Tetragonal Ba4Co4SiGe3 from first principles

Ba4Co4SiGe3 was built from BaCoSi (P4/nmm) by replacing 75% of the Si by Ge in an ordered pattern.

How was it computed?
Structure relaxed by PBEsol in the program VASP.

Computing times, on virtual CPUs of a shared Intel Xeon server
Method | k-points | One run
PBEsol (VASP) | 6×6×6 | 1.8 min on 12 CPUs
One run is the wall time to compute the 12-atom cell from scratch, at fixed geometry with those k-points, plus any analysis of its bands, orbitals and charges, which differs between methods.

The properties listed below are for a state with no moment on Co. The density of states is a broadened average over interpolated bands, and can be 20% or more from the value at the Fermi level itself.

Where are the atoms?
{"space_group": "I4mm (No. 107)", "abc_angstrom": [5.61, 5.61, 19.506], "angles": [90, 90, 90], "sites": [["Ge", "4b", 0, 0.5, 0.1891], ["Ge", "2a", 0, 0, 0.3114], ["Si", "2a", 0, 0, 0.8064], ["Co", "8c", 0.2523, 0.2523, 0.2511], ["Ba", "4b", 0, 0.5, 0.3954], ["Ba", "2a", 0, 0, 0.6044], ["Ba", "2a", 0, 0, 0.1044]]}

What does the calculation predict?
Property | PBEsol
Formation energy (eV/atom) | −0.436
Volume per atom (Å³) | 25.58
Density of states within 0.4 eV of E_F (states/eV per atom) | 0.78

It has no band gap in PBEsol, and the states at the Fermi level are mainly Co d. The machine-learned potential SevenNet-l3i5 has no result, as it relaxes the crystal to another structure.